MgZnC2N4 (I212121)

This crystal was derived from ZnCN2 (I-42d) by replacing 50% of the Zn by Mg in an ordered pattern.

How was it computed?
We optimised the atoms and lattice with plane-wave HSE06 in VASP, keeping the symmetry. For comparison we relaxed it with r2SCAN (VASP) and the machine-learned potential PET-OMat-S.

Computing times, on virtual CPUs of a shared Intel Xeon server
Method | k-points | One run
HSE06 (VASP) | 3×3×3 | 4.1 min on 16 CPUs
r2SCAN (VASP) | 6×6×6 | 3.8 min on 12 CPUs
mBJ (VASP) | 6×6×6 | 6.9 min on 2 CPUs
M06-2X (VASP) | 3×3×3 | 4.7 min on 12 CPUs
PET-OMat-S | n/a | under 1 s on 1 CPU
One run is the wall time to compute the 16-atom cell from scratch, at fixed geometry with those k-points, plus any analysis of its bands, orbitals and charges, which differs between methods. Semilocal runs correct the energies, forces and stresses of HSE06 (VASP) for a coarse k-mesh, and a single run's time leaves them out.

The formation energy's elemental references include diamond-cubic C. The HSE06 k-mesh is coarse, which can put its gap about 0.05 eV off.

Where are the atoms?
The crystal is orthorhombic, I212121 (No. 24), with a = 5.446 Å, b = 8.935 Å, c = 9.052 Å. Its sites are C 4b (1/4, 0.933, 0), 4c (0, 1/4, 0.825); N 8d (0.047, 0.071, 0.442), 8d (0.298, 0.309, 0.174); Zn 4b (1/4, 0.452, 0); Mg 4c (0, 1/4, 0.297). Mg has 4 N at 2.04 to 2.08 Å; Zn has 4 N at 2.01 to 2.04 Å.

What does the calculation predict?
Property | HSE06 | r2SCAN | PET-OMat-S
Band gap (eV) | 5.06 | 4.15 | n/a
Formation energy (eV/atom) | −0.372 | −0.466 | −0.395
Volume per atom (Å³) | 13.76 | 13.41 | 13.97
Bulk modulus (GPa) | n/a | n/a | 64
Harmonic-mean electron mass (m_e) | 0.769 | 0.758 | n/a

In HSE06 the gap is indirect; the conduction edge is mainly N s and Zn s. M06-2X typically makes a semiconductor's gap 2.3 eV too wide. The hybrid M06-2X in the program VASP disagrees on the band gap, giving 7.17 eV. TASK in the program GPAW has no result, as it didn't converge within the allowed steps.

What is known of its stability?
At 0 K, PET-OMat-S finds no imaginary vibration at the zone centre.